Crystal record: Zr4Nb2C3N3 (Pm)

This crystal was derived from Hf4Nb2C3N3 (Pm; itself made from HfN by substitution) by replacing Hf by Zr.

VASP relaxed the cell in PBEsol, with PBE PAW potentials (C, N, Zr_sv, Nb_sv), a 520 eV cutoff, Gaussian smearing of 0.1 eV. A copy was also relaxed with the machine-learned potential PET-OMat-S.

Computing times, on virtual CPUs of a shared server
Method | k-points | One run
PBEsol (VASP) | 6×10×4 | 2.8 min on 4 CPUs
r2SCAN+rVV10 (VASP) | 6×10×4 | 4.4 min on 8 CPUs
PET-OMat-S | n/a | under 1 s on 1 CPU
One run is the wall time to compute the 12-atom cell from scratch, at fixed geometry with those k-points, plus any analysis of its bands, orbitals and charges, which differs between methods.

The density of states is a broadened average over interpolated bands, and can be 20% or more from the value at the Fermi level itself. The formation energy's elemental references include diamond-cubic C.

data_Zr4Nb2C3N3
_symmetry_space_group_name_H-M 'Pm'
_symmetry_Int_Tables_number 6
_cell_length_a 5.581
_cell_length_b 3.215
_cell_length_c 7.837
_cell_angle_alpha 90
_cell_angle_beta 90.02
_cell_angle_gamma 90
loop_
_atom_site_label
_atom_site_fract_x
_atom_site_fract_y
_atom_site_fract_z
C1 0.3329 0 0.8262
C2 0.8343 0.5 0.8252
C3 0.4996 0.5 0.5054
N1 0.0003 0 0.5033
N2 0.1643 0.5 0.1687
N3 0.6691 0 0.1698
Nb1 0.66 0 0.6667
Nb2 0.174 0.5 0.6679
Zr1 0.0006 0 0.9922
Zr2 0.4999 0.5 0.9937
Zr3 0.8309 0.5 0.3412
Zr4 0.3342 0 0.3398

Formation energy (eV/atom): PBEsol gives −1.357, PET-OMat-S gives −1.253
Volume per atom (Å³): PBEsol gives 11.72, PET-OMat-S gives 12.08
Bulk modulus (GPa): PET-OMat-S gives 245
Density of states within 0.4 eV of E_F (states/eV per atom): PBEsol gives 0.29

It has no band gap in PBEsol, and the states at the Fermi level are mainly Zr d and Nb d.

At 0 K, PET-OMat-S finds no imaginary vibration in a supercell of 24 atoms.